Crystal record: LuIn2GaO6 (R3)

LuIn2GaO6 was derived from ScIn2GaO6 (R3; itself made from In2O3 by substitution) by replacing Sc by Lu.

How was it computed?
VASP relaxed the cell in PBE, with PBE PAW potentials (O, Ga_d, In_d, Lu_3), a 520 eV cutoff, Gaussian smearing of 0.02 eV. A copy was also relaxed with the machine-learned potential SevenNet-l3i5.

Computing times, on virtual CPUs of a shared server
Method | k-points | One run
PBE (VASP) | 6×6×6 | 3.4 min on 1 CPU
SevenNet-l3i5 | n/a | under 1 s on 1 CPU
One run is the wall time to compute the 10-atom cell from scratch, at fixed geometry with those k-points, plus any analysis of its bands, orbitals and charges, which differs between methods.

PBE (VASP): With the Lu_3 pseudopotential, Lu's bonds to O and F come out up to about 1% shorter than in all-electron runs with the same functional, and volumes up to 4% smaller.

What does the calculation predict?
Property | PBE | SevenNet-l3i5
Band gap (eV) | 2.01 | n/a
Formation energy (eV/atom) | −2.118 | −2.120
Volume per atom (Å³) | 12.52 | 12.51
Bulk modulus (GPa) | n/a | 164
Harmonic-mean electron mass (m_e) | 0.242 | n/a

In PBE the gap is indirect; the valence edge is mainly O p; the conduction edge is mainly In s and O s.

What is known of its stability?
At 0 K, SevenNet-l3i5 finds no imaginary vibration in a supercell of 80 atoms.

Where are the atoms?
The crystal is trigonal (R3). Its primitive cell in fractional coordinates:
a, b, c = 5.789, 5.789, 5.789 Å; α, β, γ = 56.21°, 56.21°, 56.21°
O 0.0737 0.7191 0.455
O 0.7191 0.455 0.0737
O 0.455 0.0737 0.7191
O 0.971 0.2474 0.5457
O 0.5457 0.971 0.2474
O 0.2474 0.5457 0.971
Lu 0.8565 0.8565 0.8565
Ga 0.3506 0.3506 0.3506
In 0.6426 0.6426 0.6426
In 0.1385 0.1385 0.1385

Lu has 6 O at 2.15 to 2.30 Å; In has 6 O at 2.14 to 2.31 Å; Ga has 6 O at 2.01 to 2.10 Å.